Relaxed structures from a DFT study of Zr on Nb's site in LiNbO3 (R3c)

They can include metastable forms and reference structures, such as a clean host or a free molecule. Learned potentials proposed many of the starting structures, and made any amorphous part.

A periodic cell (Li16Nb15O48Zr, charge -1), relaxed in r2SCAN:
80
Lattice="-5.1376 -8.8986 0 -10.2753 0 0 -5.1376 -2.9662 -9.2559" pbc="T T T"
Li -17.967 -7.412 -9.253
Li -15.43 -11.844 -9.245
Li -5.148 -2.966 -9.243
Nb -17.973 -10.37 -8.558
Nb -12.86 -10.375 -8.554
Nb -15.411 -5.949 -8.557
Nb -10.275 -5.931 -8.542
O -14.535 -10.554 -7.673
O -9.385 -10.514 -7.711
O -17.287 -8.838 -7.669
O -12.168 -8.837 -7.675
O -14.428 -7.31 -7.67
O -9.295 -7.301 -7.665
O -11.955 -6.103 -7.666
O -6.821 -6.123 -7.68
O -14.693 -4.421 -7.706
O -9.585 -4.395 -7.664
O -6.761 -2.867 -7.707
O -11.849 -2.84 -7.673
Li -15.413 -8.9 -6.928
Li -10.293 -8.9 -6.907
Li -7.696 -4.467 -6.921
Li -12.839 -4.424 -6.92
Zr -5.138 -2.966 -6.27
Nb -12.842 -7.404 -6.228
Nb -7.718 -7.414 -6.228
Nb -10.275 -2.972 -6.226
O -13.839 -8.777 -5.353
O -8.684 -8.791 -5.353
O -11.173 -7.562 -5.354
O -8.424 -5.896 -5.355
O -11.236 -4.347 -5.354
O -16.101 -10.325 -5.35
O -10.999 -10.24 -5.336
O -16.314 -7.593 -5.345
O -13.551 -5.887 -5.347
O -6.192 -4.406 -5.343
O -13.639 -3.155 -5.344
O -8.607 -3.12 -5.343
Li -12.844 -10.364 -4.625
Li -10.279 -5.933 -4.584
Li -5.156 -5.932 -4.623
Li -12.84 -1.494 -4.647
Nb -15.412 -8.895 -3.922
Nb -10.303 -8.948 -3.939
Nb -12.874 -4.401 -3.94
Nb -7.655 -4.442 -3.942
O -9.604 -7.368 -3.065
O -11.859 -5.801 -3.064
O -9.374 -4.639 -3.065
O -11.963 -9.062 -3.011
O -6.812 -9.071 -3.034
O -14.727 -7.36 -3.035
O -6.726 -5.825 -3.011
O -4.255 -4.62 -3.029
O -12.144 -2.91 -3.009
O -7.012 -2.907 -3.023
O -9.288 -1.362 -3.036
O -4.151 -1.376 -3.026
Li -12.83 -7.382 -2.312
Li -7.741 -7.413 -2.311
Li -10.259 -2.995 -2.305
Li -5.137 -2.967 -2.267
Nb -10.278 -5.934 -1.669
Nb -5.144 -5.934 -1.603
Nb -7.712 -1.477 -1.601
Nb -2.567 -1.479 -1.604
O -13.543 -8.849 -0.717
O -8.41 -8.843 -0.737
O -11.284 -7.287 -0.75
O -6.125 -7.3 -0.723
O -13.734 -6.096 -0.736
O -8.609 -6.126 -0.745
O -10.948 -4.393 -0.749
O -5.827 -4.392 -0.719
O -8.695 -2.861 -0.741
O -3.564 -2.845 -0.72
O -11.171 -1.654 -0.717
O -6.036 -1.658 -0.713
Li -7.718 -4.465 -0.004

A periodic cell (Li16Nb15O48Zr, charge +1), relaxed in r2SCAN:
80
Lattice="-5.1376 -8.8986 0 -10.2753 0 0 -5.1376 -2.9662 -9.2559" pbc="T T T"
Li -10.217 -3.043 -9.253
Li -12.826 -7.362 -9.22
Li -7.717 -7.409 -9.216
Nb -17.714 -10.346 -8.665
Nb -15.442 -5.956 -8.562
Nb -12.857 -10.325 -8.544
Nb -10.266 -5.953 -8.539
O -11.715 -2.874 -7.753
O -17.233 -8.838 -7.654
O -14.427 -7.3 -7.668
O -9.294 -7.33 -7.663
O -11.969 -6.098 -7.687
O -6.857 -6.127 -7.697
O -14.791 -4.418 -7.713
O -9.586 -4.418 -7.653
O -6.747 -2.871 -7.739
O -14.486 -10.542 -7.643
O -12.15 -8.822 -7.627
O -9.036 -10.674 -7.267
Li -7.79 -4.532 -6.956
Li -12.877 -4.372 -7.049
Li -15.38 -8.874 -6.871
Li -10.292 -8.836 -6.785
Zr -5.39 -3.015 -6.264
Nb -7.713 -7.404 -6.22
Nb -12.861 -7.345 -6.238
Nb -10.276 -2.973 -6.223
O -13.661 -2.516 -6.054
O -16.049 -10.308 -5.359
O -8.425 -5.88 -5.355
O -13.559 -5.719 -5.401
O -8.592 -3.161 -5.358
O -11.058 -10.232 -5.32
O -13.847 -8.695 -5.337
O -8.738 -8.717 -5.327
O -16.322 -7.589 -5.326
O -11.217 -7.526 -5.329
O -6.18 -4.497 -5.256
O -11.338 -4.289 -5.331
Li -7.672 -10.268 -4.658
Li -10.222 -5.959 -4.655
Li -12.893 -10.339 -4.588
Li -15.407 -5.966 -4.582
Nb -15.415 -8.889 -3.914
Nb -10.337 -8.944 -3.922
Nb -7.66 -4.472 -3.917
Nb -12.794 -4.588 -3.846
O -12.242 -2.912 -3.15
O -6.827 -9.096 -3.062
O -9.449 -4.648 -3.079
O -4.252 -4.618 -3.06
O -11.988 -9.074 -2.985
O -9.626 -7.357 -3.048
O -14.733 -7.333 -3.03
O -7.049 -2.931 -3.015
O -4.183 -1.388 -3.049
O -9.285 -1.343 -3.028
O -11.916 -5.912 -2.941
O -6.762 -5.837 -2.942
Li -12.894 -7.5 -2.294
Li -7.727 -7.486 -2.341
Li -5.156 -2.989 -2.267
Li -10.31 -2.939 -2.338
Nb -10.154 -5.887 -1.667
Nb -5.152 -5.954 -1.579
Nb -7.72 -1.492 -1.573
Nb -2.61 -1.496 -1.632
O -8.372 -8.838 -0.752
O -11.191 -1.736 -0.799
O -13.531 -8.852 -0.655
O -11.165 -7.334 -0.739
O -6.079 -7.323 -0.675
O -8.536 -6.089 -0.717
O -10.981 -4.454 -0.744
O -5.817 -4.407 -0.717
O -8.723 -2.871 -0.739
O -3.58 -2.862 -0.731
O -6.036 -1.693 -0.723
O -13.756 -6.172 -0.624
Li -10.312 -0.121 -0.089

A periodic cell (Li16Nb15O48Zr, charge +3), relaxed in r2SCAN:
80
Lattice="-5.1376 -8.8986 0 -10.2753 0 0 -5.1376 -2.9662 -9.2559" pbc="T T T"
Li -12.831 -7.378 -9.204
Li -7.704 -7.28 -9.196
Nb -17.801 -10.134 -8.905
Nb -10.302 -5.966 -8.55
Nb -12.932 -10.354 -8.522
Nb -15.414 -5.982 -8.547
O -14.6 -10.595 -7.656
O -17.28 -8.822 -7.663
O -11.989 -6.199 -7.695
O -6.832 -6.107 -7.682
O -14.723 -4.415 -7.692
O -6.857 -2.938 -7.675
O -12.176 -8.904 -7.576
O -14.435 -7.321 -7.636
O -9.284 -7.263 -7.638
O -9.806 -4.32 -7.649
O -9.189 -10.525 -7.489
O -12.321 -2.795 -7.369
Li -12.888 -4.655 -7.054
Li -7.893 -4.57 -7.03
Li -15.426 -8.895 -6.875
Li -10.273 -8.827 -6.792
O -13.39 -2.245 -6.507
Zr -5.404 -3.066 -6.381
Nb -12.853 -7.412 -6.208
Nb -7.684 -7.391 -6.201
Nb -10.249 -2.969 -6.133
O -13.51 -5.753 -5.38
O -8.407 -5.836 -5.37
O -16.088 -10.296 -5.339
O -10.898 -10.32 -5.318
O -13.837 -8.753 -5.306
O -8.695 -8.716 -5.311
O -16.298 -7.579 -5.318
O -11.199 -7.582 -5.32
O -11.346 -4.279 -5.282
O -8.597 -3.13 -5.293
O -6.134 -4.459 -5.221
Li -10.204 -6.003 -4.684
Li -12.804 -10.34 -4.562
Li -15.348 -5.967 -4.622
Li -7.612 -10.187 -4.534
Nb -10.29 -8.971 -3.918
Nb -15.399 -8.898 -3.901
Nb -7.631 -4.462 -3.929
Nb -12.781 -4.618 -3.79
O -9.42 -4.65 -3.051
O -4.256 -4.619 -3.076
O -12.225 -2.934 -3.104
O -11.964 -9.135 -3.03
O -6.806 -9.098 -3.037
O -9.625 -7.37 -3.022
O -14.738 -7.328 -3.013
O -7.048 -2.945 -2.992
O -4.128 -1.392 -3.029
O -9.287 -1.346 -2.998
O -11.903 -5.952 -2.885
O -6.787 -5.874 -2.922
Li -12.896 -7.567 -2.492
Li -7.768 -7.539 -2.349
Li -5.128 -2.98 -2.297
Li -10.288 -2.93 -2.323
Nb -10.12 -5.869 -1.687
Nb -5.259 -5.957 -1.63
Nb -7.719 -1.495 -1.57
Nb -2.563 -1.512 -1.613
O -8.321 -8.822 -0.754
O -11.156 -1.747 -0.773
O -13.499 -8.794 -0.705
O -11.112 -7.386 -0.656
O -8.53 -6.109 -0.688
O -13.721 -6.03 -0.706
O -10.964 -4.474 -0.708
O -5.814 -4.389 -0.725
O -8.704 -2.87 -0.715
O -3.586 -2.811 -0.675
O -6.048 -1.661 -0.703
O -6.034 -7.295 -0.577
Li -10.257 -0.112 -0.188
Li -4.986 -0.121 -0.115

A periodic cell (Li16Nb15O48Zr, charge +2, atomic moments summing to 0.9 μB), relaxed in r2SCAN:
80
Lattice="-5.1376 -8.8986 0 -10.2753 0 0 -5.1376 -2.9662 -9.2559" pbc="T T T"
Li -12.816 -7.357 -9.22
Li -7.715 -7.408 -9.211
Li -10.184 -3.089 -9.242
Nb -17.622 -10.336 -8.753
Nb -12.892 -10.311 -8.563
Nb -10.264 -5.971 -8.546
Nb -15.434 -5.935 -8.543
O -14.52 -10.543 -7.656
O -17.258 -8.855 -7.656
O -14.435 -7.284 -7.651
O -9.289 -7.33 -7.654
O -11.966 -6.144 -7.692
O -6.845 -6.126 -7.681
O -14.771 -4.382 -7.666
O -9.626 -4.415 -7.657
O -11.769 -2.875 -7.724
O -6.828 -2.909 -7.74
O -12.17 -8.845 -7.614
O -9.077 -10.656 -7.292
Li -12.816 -4.473 -7.13
Li -7.859 -4.569 -6.966
Li -15.39 -8.878 -6.859
Li -10.357 -8.753 -6.764
Zr -5.508 -3.043 -6.29
Nb -12.876 -7.352 -6.224
Nb -7.708 -7.412 -6.215
Nb -10.28 -2.968 -6.217
O -13.718 -2.321 -6.154
O -8.424 -5.884 -5.35
O -13.55 -5.727 -5.386
O -8.587 -3.166 -5.366
O -16.057 -10.307 -5.348
O -11.019 -10.252 -5.328
O -13.847 -8.716 -5.329
O -8.728 -8.736 -5.326
O -16.318 -7.598 -5.326
O -11.221 -7.544 -5.327
O -11.375 -4.273 -5.342
O -6.183 -4.517 -5.236
Li -10.232 -5.964 -4.686
Li -12.882 -10.345 -4.58
Li -7.603 -10.217 -4.552
Li -15.391 -5.977 -4.572
Nb -15.404 -8.888 -3.907
Nb -10.318 -8.935 -3.909
Nb -7.655 -4.485 -3.904
Nb -12.789 -4.598 -3.825
O -9.612 -7.348 -3.058
O -9.458 -4.622 -3.086
O -4.248 -4.625 -3.056
O -12.241 -2.908 -3.148
O -11.976 -9.085 -2.991
O -6.813 -9.102 -3.048
O -14.737 -7.327 -3.029
O -7.055 -2.934 -3.014
O -4.166 -1.391 -3.049
O -9.279 -1.338 -3.011
O -11.899 -5.918 -2.923
O -6.766 -5.842 -2.925
Li -12.903 -7.503 -2.36
Li -7.723 -7.496 -2.348
Li -5.151 -2.998 -2.282
Li -10.312 -2.904 -2.343
Nb -10.131 -5.836 -1.697
Nb -5.14 -5.965 -1.565
Nb -7.71 -1.493 -1.573
Nb -2.608 -1.503 -1.622
O -8.372 -8.835 -0.762
O -11.093 -7.359 -0.756
O -11.186 -1.739 -0.78
O -8.532 -6.077 -0.721
O -10.967 -4.459 -0.717
O -5.812 -4.409 -0.722
O -8.72 -2.856 -0.716
O -3.574 -2.868 -0.721
O -6.034 -1.699 -0.721
O -13.509 -8.839 -0.642
O -6.066 -7.321 -0.637
O -13.732 -6.176 -0.636
Li -10.305 -0.113 -0.153

A periodic cell (Li16Nb15O48Zr, charge +2, atomic moments summing to 0.8 μB), relaxed in r2SCAN:
80
Lattice="-5.1376 -8.8986 0 -10.2753 0 0 -5.1376 -2.9662 -9.2559" pbc="T T T"
Li -12.773 -7.374 -9.247
Li -7.741 -7.441 -9.237
Nb -18.015 -10.371 -8.563
Nb -15.397 -6.077 -8.637
Nb -10.243 -5.93 -8.569
Nb -12.908 -10.329 -8.548
O -14.498 -4.562 -7.781
O -9.433 -10.615 -7.731
O -14.572 -10.531 -7.656
O -17.326 -8.836 -7.667
O -14.392 -7.365 -7.68
O -9.233 -7.28 -7.681
O -11.919 -6.232 -7.678
O -6.92 -2.954 -7.71
O -11.899 -2.835 -7.67
O -12.112 -8.937 -7.556
O -6.737 -6.072 -7.649
O -9.685 -4.384 -7.637
Li -10.2 -8.854 -7.071
Li -12.66 -4.567 -7.102
Li -15.446 -8.888 -6.905
Li -7.896 -4.526 -6.887
Zr -5.299 -3.345 -6.697
Nb -12.842 -7.412 -6.21
Nb -7.699 -7.403 -6.23
Nb -10.333 -2.896 -6.237
O -8.445 -5.882 -5.382
O -13.528 -5.817 -5.376
O -6.235 -4.441 -5.359
O -11.469 -4.227 -5.381
O -16.139 -10.275 -5.342
O -13.842 -8.777 -5.345
O -8.71 -8.738 -5.312
O -11.171 -7.669 -5.317
O -16.304 -7.578 -5.342
O -8.688 -3.145 -5.342
O -3.993 -2.497 -5.144
O -5.178 -1.854 -5.092
Li -10.261 -5.866 -4.674
Li -5.149 -5.914 -4.603
Li -7.623 -10.227 -4.45
Li -7.901 -1.501 -4.496
Nb -15.402 -8.851 -3.915
Nb -7.684 -4.471 -3.94
Nb -10.18 -8.783 -3.826
Nb -12.784 -4.552 -3.838
O -11.907 -9.143 -3.134
O -9.427 -4.666 -3.08
O -4.263 -4.603 -3.105
O -12.219 -2.911 -3.062
O -7.02 -2.894 -3.102
O -9.279 -1.338 -3.052
O -6.782 -9.076 -2.999
O -14.715 -7.328 -3.034
O -9.497 -7.296 -2.963
O -11.852 -5.9 -3.006
O -6.735 -5.818 -3.009
O -4.124 -1.252 -2.89
Li -10.267 -2.951 -2.405
Li -12.84 -7.491 -2.279
Li -7.626 -7.428 -2.26
Li -5.117 -2.943 -2.34
Nb -10.223 -5.921 -1.583
Nb -5.145 -5.908 -1.615
Nb -7.682 -1.522 -1.634
Nb -2.549 -1.465 -1.546
O -13.467 -8.831 -0.806
O -11.008 -4.382 -0.762
O -5.805 -4.363 -0.751
O -8.674 -2.911 -0.806
O -8.387 -8.808 -0.715
O -11.244 -7.27 -0.729
O -6.146 -7.254 -0.712
O -13.744 -6.102 -0.733
O -8.578 -6.051 -0.658
O -3.529 -2.85 -0.686
O -11.119 -1.657 -0.72
O -6.028 -1.674 -0.719
Li -15.356 -8.849 -0.409
Li -5.167 -0.003 0

A periodic cell (Li16Nb15O48Zr, charge +1), relaxed in r2SCAN:
80
Lattice="-5.1376 -8.8986 0 -10.2753 0 0 -5.1376 -2.9662 -9.2559" pbc="T T T"
Li -7.863 -7.478 -9.217
Li -12.847 -7.401 -9.203
Li -10.195 -3.014 -9.212
Nb -15.564 -6.136 -8.791
Nb -17.747 -10.418 -8.715
Nb -12.832 -10.372 -8.494
Nb -10.293 -5.9 -8.528
O -19.562 -11.237 -7.884
O -14.427 -3.864 -7.788
O -17.362 -8.893 -7.671
O -12.185 -8.791 -7.655
O -9.293 -7.286 -7.668
O -14.432 -7.162 -7.666
O -6.808 -6.085 -7.655
O -9.572 -4.382 -7.656
O -11.771 -2.861 -7.679
O -14.523 -10.533 -7.643
O -11.959 -6.063 -7.642
O -6.774 -2.842 -7.596
Li -15.414 -8.884 -6.887
Li -7.725 -4.465 -6.944
Li -10.402 -8.688 -6.802
Li -12.748 -4.369 -6.848
Nb -7.733 -7.402 -6.224
Nb -12.876 -7.343 -6.213
Nb -10.252 -2.956 -6.205
Zr -5.197 -3.006 -6.108
O -10.989 -10.177 -5.387
O -8.714 -8.798 -5.392
O -13.868 -8.729 -5.367
O -16.331 -7.611 -5.357
O -16.094 -10.317 -5.344
O -11.194 -7.531 -5.342
O -8.449 -5.903 -5.322
O -13.569 -5.82 -5.338
O -6.172 -4.516 -5.303
O -11.256 -4.306 -5.328
O -8.572 -3.146 -5.333
O -13.686 -3.116 -5.215
Li -12.878 -10.325 -4.658
Li -10.326 -5.903 -4.711
Li -17.955 -10.37 -4.628
Li -15.407 -5.998 -4.579
Nb -10.298 -8.968 -3.969
Nb -15.425 -8.889 -3.922
Nb -7.639 -4.47 -3.947
Nb -12.874 -4.384 -3.889
O -11.944 -9.082 -3.074
O -9.535 -7.367 -3.061
O -6.983 -2.921 -3.054
O -9.261 -1.355 -3.076
O -6.818 -9.097 -3.031
O -14.77 -7.342 -3.032
O -11.854 -5.82 -3.036
O -6.762 -5.829 -2.959
O -9.391 -4.603 -3.02
O -4.24 -4.641 -2.953
O -12.122 -2.914 -2.956
O -4.154 -1.361 -3.013
Li -10.245 -2.913 -2.475
Li -12.876 -7.438 -2.426
Li -7.655 -7.472 -2.261
Li -5.127 -2.984 -2.227
Nb -10.159 -5.999 -1.819
Nb -5.175 -5.928 -1.567
Nb -7.687 -1.506 -1.641
Nb -2.595 -1.475 -1.591
O -13.449 -8.807 -0.89
O -11.197 -7.345 -0.754
O -8.379 -8.832 -0.709
O -6.159 -7.307 -0.697
O -8.637 -6.096 -0.706
O -11.057 -4.484 -0.69
O -5.843 -4.386 -0.692
O -8.741 -2.824 -0.73
O -3.571 -2.846 -0.712
O -6.021 -1.67 -0.728
O -11.166 -1.642 -0.693
O -13.815 -6.179 -0.605
Li -15.397 -8.908 -0.196

A periodic cell (Li38Nb37O114Zr, charge -1), relaxed in r2SCAN:
190
Lattice="7.7065 10.3818 4.6279 12.8441 -1.4831 -4.6279 -5.1376 11.8649 -4.6279" pbc="T T T"
O 8.423 8.931 -7.705
O 6.093 10.486 -7.707
O 8.603 11.726 -7.706
Li 5.145 8.882 -6.92
Li 10.286 8.916 -6.918
Li 7.694 13.352 -6.913
Zr 7.706 10.382 -6.253
Nb 10.272 5.938 -6.234
Nb 2.574 10.382 -6.234
Nb 10.272 14.827 -6.234
O 12.161 3.025 -5.366
O 9.28 4.565 -5.365
O 6.802 5.751 -5.363
O 11.951 5.753 -5.365
O 4.418 7.455 -5.359
O 1.573 9.02 -5.367
O 11.885 8.999 -5.359
O -0.894 10.203 -5.364
O 1.882 11.928 -5.365
O 12.169 11.916 -5.366
O 4.147 13.48 -5.365
O 6.814 14.693 -5.358
O 11.956 14.655 -5.364
O 9.593 16.375 -5.367
O 11.85 17.919 -5.365
O 9.582 7.454 -5.344
O 6.641 8.949 -5.333
O 4.232 10.222 -5.343
O 9.479 10.178 -5.333
O 6.997 12.019 -5.333
O 9.302 13.47 -5.347
Li 12.841 -1.481 -4.625
Li 10.276 2.968 -4.621
Li 2.561 7.418 -4.614
Li 7.686 7.418 -4.623
Li 12.847 7.409 -4.614
Li 10.283 11.848 -4.634
Li 0 11.865 -4.62
Li 5.148 11.885 -4.625
Li 7.712 16.321 -4.614
Li 12.843 16.316 -4.62
Nb 10.269 0.001 -3.924
Nb 7.706 4.456 -3.926
Nb 12.855 4.453 -3.93
Nb -0.004 8.888 -3.93
Nb 5.184 8.898 -3.938
Nb 10.253 8.941 -3.938
Nb 2.574 13.346 -3.926
Nb 7.681 13.308 -3.938
Nb 12.839 13.345 -3.926
Nb -2.567 13.354 -3.924
Nb 10.267 17.806 -3.93
Nb 15.416 17.792 -3.924
O 8.588 -0.173 -3.053
O 10.954 1.547 -3.052
O 3.562 3.084 -3.05
O 8.696 3.092 -3.053
O 11.171 4.277 -3.057
O 13.536 5.99 -3.052
O 0.987 7.529 -3.052
O 11.285 7.549 -3.06
O 3.462 8.698 -3.061
O 0.688 10.432 -3.056
O 16.099 10.442 -3.05
O -1.568 11.987 -3.052
O 0.898 13.169 -3.053
O -1.875 14.895 -3.052
O 8.371 14.897 -3.06
O 13.525 14.883 -3.052
O 11.259 16.435 -3.056
O 16.405 16.422 -3.052
O 3.458 17.619 -3.051
O 8.594 17.626 -3.053
O 13.733 17.61 -3.054
O 5.828 1.543 -3.048
O 13.84 3.087 -3.048
O 6.028 4.273 -3.05
O 3.256 5.979 -3.044
O 8.39 5.992 -3.044
O 6.123 7.523 -3.017
O -1.68 8.718 -3.048
O 8.599 8.726 -3.028
O 13.744 8.729 -3.045
O 5.826 10.436 -3.026
O 10.975 10.44 -3.015
O 3.562 11.985 -3.044
O 8.693 11.984 -3.026
O 13.835 11.983 -3.049
O 6.021 13.182 -3.017
O 11.166 13.169 -3.045
O 16.3 13.173 -3.048
O 3.255 14.889 -3.049
O 0.991 16.429 -3.048
O 6.118 16.437 -3.044
O 10.958 19.342 -3.047
Li 7.71 1.489 -2.305
Li 0.002 5.932 -2.306
Li 5.138 5.927 -2.297
Li 10.282 5.949 -2.32
Li 15.413 5.935 -2.306
Li 2.58 10.368 -2.32
Li 7.708 10.382 -2.283
Li 12.849 10.385 -2.296
Li 0.003 14.825 -2.305
Li 5.133 14.834 -2.297
Li 10.258 14.83 -2.319
Li 15.407 14.831 -2.304
Li 7.705 19.279 -2.306
Nb 0.004 2.968 -1.609
Nb 5.14 2.968 -1.612
Nb 10.287 2.978 -1.611
Nb 2.584 7.433 -1.627
Nb 7.705 7.414 -1.605
Nb 12.821 7.422 -1.627
Nb 17.978 7.419 -1.609
Nb 0.004 11.85 -1.611
Nb 5.136 11.867 -1.604
Nb 10.278 11.866 -1.605
Nb 15.41 11.867 -1.612
Nb 2.568 16.312 -1.612
Nb 7.712 16.292 -1.627
Nb 12.829 16.319 -1.611
Nb 5.136 20.76 -1.609
O 1.887 0.058 -0.738
O 4.149 1.602 -0.743
O 1.687 2.797 -0.745
O 6.815 2.793 -0.733
O 4.455 4.509 -0.736
O 9.585 4.517 -0.742
O 6.719 6.048 -0.724
O 1.579 6.062 -0.742
O 11.847 6.054 -0.736
O 4.249 7.236 -0.728
O 9.385 7.242 -0.731
O 14.51 7.237 -0.741
O 1.887 8.96 -0.736
O 7.023 8.956 -0.725
O 12.16 8.963 -0.73
O 17.285 8.963 -0.747
O 4.146 10.498 -0.732
O 9.283 10.504 -0.724
O 14.418 10.503 -0.735
O 19.555 10.505 -0.739
O 1.687 11.689 -0.74
O 6.812 11.688 -0.723
O 11.953 11.696 -0.723
O 17.088 11.693 -0.741
O 4.446 13.404 -0.724
O 9.587 13.407 -0.733
O 14.725 13.406 -0.735
O 1.578 14.949 -0.734
O 6.708 14.949 -0.73
O 11.846 14.942 -0.741
O 4.245 16.135 -0.734
O 9.383 16.134 -0.735
O 7.028 17.849 -0.742
O 1.881 17.852 -0.743
O 4.145 19.387 -0.747
O 1.674 20.584 -0.737
Li 7.708 4.448 0.01
Li 2.571 4.459 0.004
Li 5.139 8.898 0.01
Li 10.276 8.901 0.01
Li 15.404 8.898 0.005
Li 2.566 13.349 0.011
Li 7.705 13.349 0.01
Li 12.845 13.352 0.01
Li 5.144 17.791 0.004
Nb 5.138 5.933 0.706
Nb 10.274 5.933 0.701
Nb 2.569 10.384 0.701
Nb 7.706 10.382 0.709
Nb 12.844 10.383 0.707
Nb 5.137 14.831 0.707
Nb 10.276 14.831 0.701
O 3.462 5.757 1.579
O 5.823 7.474 1.581
O 10.96 7.477 1.576
O 3.563 9.017 1.576
O 8.696 9.016 1.583
O 13.832 9.019 1.58
O 6.028 10.207 1.582
O 11.165 10.204 1.581
O 8.395 11.922 1.583
O 6.13 13.467 1.581
O 8.595 14.651 1.575
O 5.824 16.369 1.579
Li 7.705 7.413 2.323
Li 5.137 11.868 2.323
Li 10.279 11.865 2.323

A periodic cell (Li38Nb37O114Zr, charge +1), relaxed in r2SCAN:
190
Lattice="7.7065 10.3818 4.6279 12.8441 -1.4831 -4.6279 -5.1376 11.8649 -4.6279" pbc="T T T"
O 6.07 10.494 -7.754
O 8.341 8.954 -7.7
O 8.95 11.593 -7.271
Li 10.243 8.981 -7.056
Li 5.051 8.815 -6.936
Li 7.722 13.407 -6.797
Nb 10.291 5.992 -6.255
Zr 7.427 10.343 -6.275
Nb 2.586 10.376 -6.219
Nb 10.296 14.856 -6.224
O 9.439 10.851 -6.065
O 9.288 4.627 -5.35
O 9.581 7.601 -5.4
O 11.771 9.069 -5.356
O -0.878 10.197 -5.36
O 4.267 10.205 -5.356
O 1.913 11.93 -5.351
O 12.19 11.933 -5.373
O 4.153 13.482 -5.352
O 9.614 16.407 -5.358
O 12.17 3.031 -5.35
O 6.809 5.756 -5.344
O 11.928 5.796 -5.328
O 4.395 7.433 -5.332
O 6.632 8.858 -5.29
O 1.585 9.024 -5.343
O 6.936 12.029 -5.316
O 9.282 13.555 -5.319
O 6.818 14.701 -5.343
O 11.972 14.661 -5.345
O 11.862 17.921 -5.339
Li 10.311 11.978 -4.658
Li 10.292 3.009 -4.625
Li 2.554 7.402 -4.597
Li 7.696 7.409 -4.598
Li 12.892 7.419 -4.625
Li 0.071 11.81 -4.634
Li 5.115 11.896 -4.573
Li 7.73 16.302 -4.579
Li 12.854 16.317 -4.601
Nb -2.307 13.39 -4.05
Nb 10.226 0.072 -3.959
Nb 7.762 4.469 -3.945
Nb 12.862 4.452 -3.908
Nb 10.351 8.758 -3.859
Nb 0.017 8.88 -3.92
Nb 5.155 8.881 -3.891
Nb 7.664 13.306 -3.914
Nb 2.595 13.352 -3.907
Nb 12.857 13.36 -3.914
Nb 10.288 17.776 -3.89
Nb 15.386 17.789 -3.909
O 5.839 1.555 -3.076
O 8.71 3.095 -3.056
O 8.41 6.009 -3.05
O 8.601 8.75 -3.103
O 13.708 8.698 -3.053
O 10.909 10.424 -3.135
O -1.45 11.96 -3.147
O 8.695 11.957 -3.067
O 11.171 13.155 -3.062
O 8.591 -0.163 -3.044
O 10.985 1.544 -3.037
O 3.572 3.071 -3.034
O 13.853 3.088 -3.033
O 6.045 4.3 -3.048
O 11.173 4.271 -3.047
O 3.255 5.964 -3.022
O 13.536 5.99 -3.016
O 11.257 7.445 -2.976
O 0.98 7.511 -3.035
O 6.113 7.52 -2.977
O -1.684 8.741 -3.049
O 3.431 8.69 -3.046
O 0.708 10.41 -3.024
O 5.812 10.427 -3.009
O 16.089 10.435 -3.04
O 3.574 11.99 -3.027
O 13.844 11.977 -3.036
O 0.923 13.18 -3.029
O 6.016 13.189 -2.978
O 16.31 13.181 -3.027
O -1.815 14.909 -3.044
O 3.271 14.898 -3.036
O 8.358 14.896 -3.034
O 13.537 14.878 -3.025
O 1.008 16.434 -3.04
O 6.12 16.447 -3.012
O 11.266 16.408 -3.028
O 16.402 16.444 -3.026
O 3.468 17.629 -3.031
O 8.61 17.624 -3.027
O 13.706 17.598 -3.036
O 10.959 19.342 -3.031
Li 7.72 1.481 -2.293
Li 0.009 5.919 -2.29
Li 15.435 5.928 -2.296
Li 5.132 5.959 -2.286
Li 2.585 10.368 -2.3
Li 7.71 10.373 -2.287
Li 12.828 10.371 -2.322
Li 0.049 14.847 -2.265
Li 5.141 14.84 -2.269
Li 10.253 14.805 -2.311
Li 15.418 14.844 -2.302
Li 7.708 19.279 -2.288
Li 10.27 5.877 -2.231
Nb 5.225 3.055 -1.681
Nb -0.003 2.963 -1.586
Nb 10.293 2.98 -1.59
Nb 2.583 7.423 -1.608
Nb 7.715 7.418 -1.596
Nb 17.966 7.423 -1.597
Nb 10.268 11.847 -1.627
Nb 0.007 11.874 -1.617
Nb 5.141 11.87 -1.57
Nb 15.389 11.863 -1.616
Nb 2.584 16.318 -1.596
Nb 7.718 16.284 -1.601
Nb 12.831 16.308 -1.573
Nb 5.142 20.764 -1.583
Nb 12.906 7.398 -1.549
O 4.232 1.592 -0.77
O 11.956 11.648 -0.773
O 1.899 0.068 -0.676
O 6.837 2.802 -0.736
O 4.469 4.505 -0.734
O 9.599 4.527 -0.732
O 11.889 6.05 -0.688
O 1.559 6.064 -0.724
O 6.742 6.055 -0.712
O 4.251 7.225 -0.725
O 9.4 7.246 -0.733
O 14.567 7.262 -0.698
O 12.17 8.947 -0.728
O 1.889 8.952 -0.72
O 7.042 8.963 -0.724
O 17.288 8.974 -0.75
O 4.135 10.5 -0.711
O 9.289 10.489 -0.732
O 14.44 10.496 -0.721
O 19.583 10.489 -0.708
O 1.663 11.67 -0.719
O 6.822 11.69 -0.71
O 17.106 11.705 -0.745
O 4.454 13.4 -0.68
O 9.597 13.376 -0.733
O 14.745 13.408 -0.724
O 11.857 14.914 -0.72
O 1.59 14.952 -0.721
O 6.714 14.953 -0.689
O 4.256 16.137 -0.708
O 9.391 16.111 -0.714
O 1.882 17.849 -0.729
O 7.043 17.849 -0.724
O 4.149 19.409 -0.715
O 1.671 20.564 -0.745
O 1.651 2.749 -0.615
Li 2.568 4.486 0.021
Li 7.732 4.461 0.038
Li 5.144 8.898 0.012
Li 10.285 8.899 0.031
Li 15.432 8.903 0.043
Li 2.57 13.344 0.015
Li 7.715 13.344 0.027
Li 12.852 13.318 -0.035
Li 5.15 17.805 0
Nb 5.156 5.939 0.723
Nb 10.286 5.942 0.728
Nb 2.563 10.374 0.718
Nb 7.714 10.383 0.721
Nb 12.847 10.379 0.713
Nb 5.142 14.843 0.737
Nb 10.288 14.819 0.714
O 3.47 5.767 1.58
O 5.825 7.481 1.584
O 10.961 7.488 1.598
O 3.557 9.01 1.59
O 8.708 9.031 1.607
O 13.841 9.028 1.597
O 6.037 10.206 1.587
O 11.175 10.214 1.595
O 8.402 11.923 1.608
O 6.136 13.478 1.623
O 8.62 14.624 1.614
O 5.815 16.394 1.626
Li 7.705 7.424 2.337
Li 5.131 11.858 2.304
Li 10.28 11.856 2.251
Li 7.69 10.302 4.542
